Relaxed structures: H2CuFe2As2O10

One point defect at a time was put into H2CuFe2As2O10: O vacancy (next to 1 H); O vacancy (next to 1 As and 1 Fe); Cu interstitial. The perfect cell has 34 atoms. Its lattice was held, and the atoms relaxed.

H2CuFe2As2O10 (P-1), spin-polarized, not the ground state, relaxed in r2SCAN:
{"group": "P-1", "cell": {"a": 5.143, "b": 5.285, "c": 7.551, "alpha": 102.62, "beta": 104.15, "gamma": 102.45}, "sites": [["As", "2i", 0.318, 0.792, 0.6909], ["Cu", "1a", 0, 0, 0], ["Fe", "2i", 0.2279, 0.594, 0.2242], ["H", "2i", 0.2666, 0.3376, 0.8741], ["O", "2i", 0.0324, 0.7595, 0.7721], ["O", "2i", 0.1242, 0.3329, 0.9386], ["O", "2i", 0.2093, 0.7895, 0.4624], ["O", "2i", 0.441, 0.5259, 0.7124], ["O", "2i", 0.4432, 0.9142, 0.1711]]}

H2CuFe2As2O10 (P-1), spin-polarized, not the ground state, relaxed in PBEsol (doubtful):
{"group": "P-1", "cell": {"a": 5.174, "b": 5.316, "c": 7.496, "alpha": 102.5, "beta": 103.69, "gamma": 102.96}, "sites": [["As", "2i", 0.3188, 0.7879, 0.6966], ["Cu", "1a", 0, 0, 0], ["Fe", "2i", 0.2301, 0.598, 0.221], ["H", "2i", 0.258, 0.3469, 0.8643], ["O", "2i", 0.0275, 0.7597, 0.7751], ["O", "2i", 0.116, 0.3292, 0.9339], ["O", "2i", 0.2166, 0.7786, 0.4632], ["O", "2i", 0.438, 0.5212, 0.7251], ["O", "2i", 0.4429, 0.9154, 0.1677]]}

A neutral O vacancy (next to 1 H) in H2CuFe2As2O10 (P-1), 34-atom cell, spin-polarized, not the ground state, relaxed in r2SCAN:
33
Lattice="-4.0168 -5.1502 -0.01 3.2669 -2.0987 7.0287 -3.0029 3.0776 7.0016" pbc="T T T"
H -1.088 -2.116 0.852
O -2.172 -3.266 1.975
O 0.505 -2.006 3.358
O -2.356 -0.01 3.701
As -4.552 -2.533 4.77
O -3.616 -3.915 4.88
As 0.604 -2.492 4.971
O -6.098 -2.92 5.405
Fe -3.034 0.423 5.408
Fe -1.966 -4.658 5.471
O -1.002 -2.786 5.467
O -3.955 -1.29 5.752
O 1.293 -1.278 5.903
H -1.692 -0.464 6.373
O -0.346 -5.412 6.575
Cu -1.928 -1.935 6.941
Cu -6.956 -2.094 6.976
O -2.232 -3.864 7.418
O -3.233 1.181 7.436
H -3.08 -4.077 7.846
O 0.24 -2.915 8.159
O -4.928 -2.862 8.256
Fe -0.659 -4.629 8.534
O -2.704 -1.253 8.596
O 2.447 -1.343 8.606
Fe -1.775 0.559 8.739
O -0.062 -0.265 8.876
As 0.847 -1.673 9.113
As -4.291 -1.605 9.19
O -1.464 -4.144 10.205
O -4.131 -2.034 10.799
O -1.524 -0.843 12.108
H -2.51 -2.132 13.123

A neutral O vacancy (next to 1 H) in H2CuFe2As2O10 (P-1), 34-atom cell, spin-polarized, not the ground state, relaxed in PBEsol (doubtful):
33
Lattice="-4.0179 -5.1524 -0.0399 3.3284 -2.1061 7.006 -3.002 3.1183 6.9613" pbc="T T T"
O -2.12 -3.213 1.874
O 0.587 -2.045 3.353
O -2.415 0.057 3.661
As -4.538 -2.541 4.736
O -3.596 -3.932 4.873
As 0.639 -2.504 4.991
O -6.107 -2.922 5.374
O -1.006 -2.751 5.44
Fe -3.052 0.43 5.373
Fe -1.937 -4.66 5.451
O -3.949 -1.27 5.714
O 1.33 -1.266 5.909
H -1.756 -0.46 6.284
O -0.316 -5.426 6.509
Cu -6.94 -2.066 6.909
Cu -1.928 -1.925 6.896
O -2.183 -3.862 7.384
O -3.191 1.209 7.407
H -3.023 -4.149 7.835
H -4.049 0.937 7.853
O 0.284 -2.897 8.084
O -4.905 -2.817 8.182
Fe -0.588 -4.602 8.451
O -2.638 -1.221 8.53
O 2.534 -1.343 8.553
O 0.006 -0.204 8.749
Fe -1.732 0.597 8.677
As 0.9 -1.635 9.025
As -4.263 -1.54 9.101
O -1.378 -4.172 10.129
O -4.109 -1.936 10.733
O -1.509 -0.843 12.138
H -2.482 -2.028 12.999

A neutral O vacancy (next to 1 As and 1 Fe) in H2CuFe2As2O10 (P-1), 34-atom cell, spin-polarized, not the ground state, relaxed in r2SCAN:
33
Lattice="-4.0168 -5.1502 -0.01 3.2669 -2.0987 7.0287 -3.0029 3.0776 7.0016" pbc="T T T"
H -1.233 -1.954 0.921
O -2.243 -3.311 2.055
O 0.449 -2.057 3.266
O -2.304 -0.05 3.773
As -4.572 -2.462 4.624
As 0.571 -2.531 4.871
O -3.693 -3.916 5.094
Fe -2.031 -4.664 5.42
O -6.143 -2.867 5.387
O -1.017 -2.854 5.434
Fe -3.089 0.476 5.457
O -3.921 -1.29 5.759
O 1.248 -1.329 5.846
H -0.679 0.015 6.138
O -0.337 -5.414 6.542
O -1.502 -0.225 6.61
Cu -6.996 -2.09 6.947
Cu -1.948 -2.068 6.973
O -2.235 -3.924 7.501
O -3.393 1.244 7.459
H -3.086 -4.142 7.924
O -4.982 -2.871 8.216
O 0.148 -2.91 8.308
Fe -0.596 -4.705 8.394
O -2.757 -1.312 8.611
O 2.405 -1.293 8.628
Fe -1.802 0.519 8.59
O -0.056 -0.227 9.055
As -4.333 -1.658 9.186
As 0.826 -1.651 9.22
O -4.187 -2.121 10.783
O -1.566 -0.893 12.008
H -2.504 -2.167 13.064

A neutral O vacancy (next to 1 As and 1 Fe) in H2CuFe2As2O10 (P-1), 34-atom cell, spin-polarized, not the ground state, relaxed in PBEsol (doubtful):
33
Lattice="-4.0179 -5.1524 -0.0399 3.3284 -2.1061 7.006 -3.002 3.1183 6.9613" pbc="T T T"
H -1.189 -2.01 0.98
O -2.203 -3.263 1.948
O 0.526 -2.124 3.252
O -2.343 0.026 3.743
As -4.574 -2.49 4.604
As 0.604 -2.57 4.883
O -3.706 -3.958 5.125
Fe -2.023 -4.689 5.395
O -6.174 -2.858 5.36
O -1.018 -2.861 5.423
Fe -3.099 0.462 5.443
O -3.911 -1.281 5.709
O 1.292 -1.352 5.845
H -0.68 0.092 6.059
O -0.314 -5.428 6.441
O -1.499 -0.216 6.554
Cu -1.908 -2.062 6.943
Cu -6.989 -2.042 6.887
O -3.354 1.293 7.444
O -2.169 -3.908 7.492
H -3.01 -4.197 7.953
O -4.957 -2.829 8.125
O 0.214 -2.892 8.243
Fe -0.512 -4.676 8.266
O -2.701 -1.284 8.535
Fe -1.762 0.577 8.516
O 2.506 -1.286 8.585
O 0.024 -0.158 8.931
As -4.31 -1.594 9.085
As 0.892 -1.606 9.14
O -4.202 -2.035 10.707
O -1.558 -0.924 12.031
H -2.501 -2.023 12.878

A neutral Cu interstitial in H2CuFe2As2O10 (P-1), 34-atom cell, spin-polarized, not the ground state, relaxed in r2SCAN:
35
Lattice="-4.0168 -5.1502 -0.01 3.2669 -2.0987 7.0287 -3.0029 3.0776 7.0016" pbc="T T T"
H -1.216 -2.054 0.861
O -2.183 -3.271 2.022
O 0.481 -1.978 3.285
Cu -0.046 -0.108 3.494
O -2.28 -0.054 3.722
O -3.666 -3.905 4.839
As -4.572 -2.443 4.772
As 0.609 -2.55 4.897
O -6.131 -2.823 5.349
Fe -1.907 -4.681 5.449
O -0.993 -2.845 5.391
Fe -3.03 0.489 5.439
O -3.876 -1.3 5.789
O 1.24 -1.316 5.862
H -0.563 -0.146 6.202
O -0.334 -5.398 6.593
O -1.452 -0.231 6.576
Cu -6.991 -2.074 6.981
Cu -1.884 -2.091 7.001
O -2.276 -3.957 7.407
O -3.375 1.218 7.416
H -3.111 -4.102 7.884
O -4.98 -2.833 8.196
O 0.147 -2.834 8.151
Fe -0.659 -4.625 8.535
Fe -1.786 0.527 8.533
O -2.713 -1.305 8.619
O 2.433 -1.384 8.707
O -0.051 -0.193 9.047
As 0.771 -1.644 9.149
As -4.297 -1.624 9.166
O -1.424 -4.059 10.21
O -4.168 -2.122 10.764
O -1.511 -0.89 11.95
H -2.482 -2.184 13.153

A neutral Cu interstitial in H2CuFe2As2O10 (P-1), 34-atom cell, spin-polarized, not the ground state, relaxed in PBEsol (doubtful):
35
Lattice="-4.0179 -5.1524 -0.0399 3.3284 -2.1061 7.006 -3.002 3.1183 6.9613" pbc="T T T"
H -1.184 -2.131 0.91
O -2.135 -3.218 1.934
O 0.522 -1.97 3.277
Cu -0.131 -0.149 3.481
O -2.294 -0.008 3.698
As -4.548 -2.467 4.731
O -3.665 -3.971 4.814
As 0.642 -2.552 4.909
O -6.135 -2.823 5.289
Fe -1.873 -4.707 5.428
O -0.988 -2.836 5.392
Fe -3.049 0.512 5.422
O -3.858 -1.295 5.741
O 1.292 -1.317 5.876
H -0.579 -0.077 6.101
O -0.288 -5.4 6.525
O -1.459 -0.23 6.52
Cu -6.976 -2.04 6.912
Cu -1.849 -2.071 6.972
O -2.216 -3.929 7.367
O -3.352 1.247 7.389
H -3.033 -4.165 7.887
O -4.978 -2.779 8.111
O 0.196 -2.817 8.094
Fe -0.568 -4.613 8.455
Fe -1.761 0.59 8.483
O -2.654 -1.275 8.556
O 2.52 -1.37 8.678
O 0.013 -0.126 8.935
As -4.276 -1.565 9.074
As 0.825 -1.601 9.081
O -1.316 -4.082 10.129
O -4.162 -2.035 10.695
O -1.484 -0.878 11.923
H -2.446 -2.084 13.006
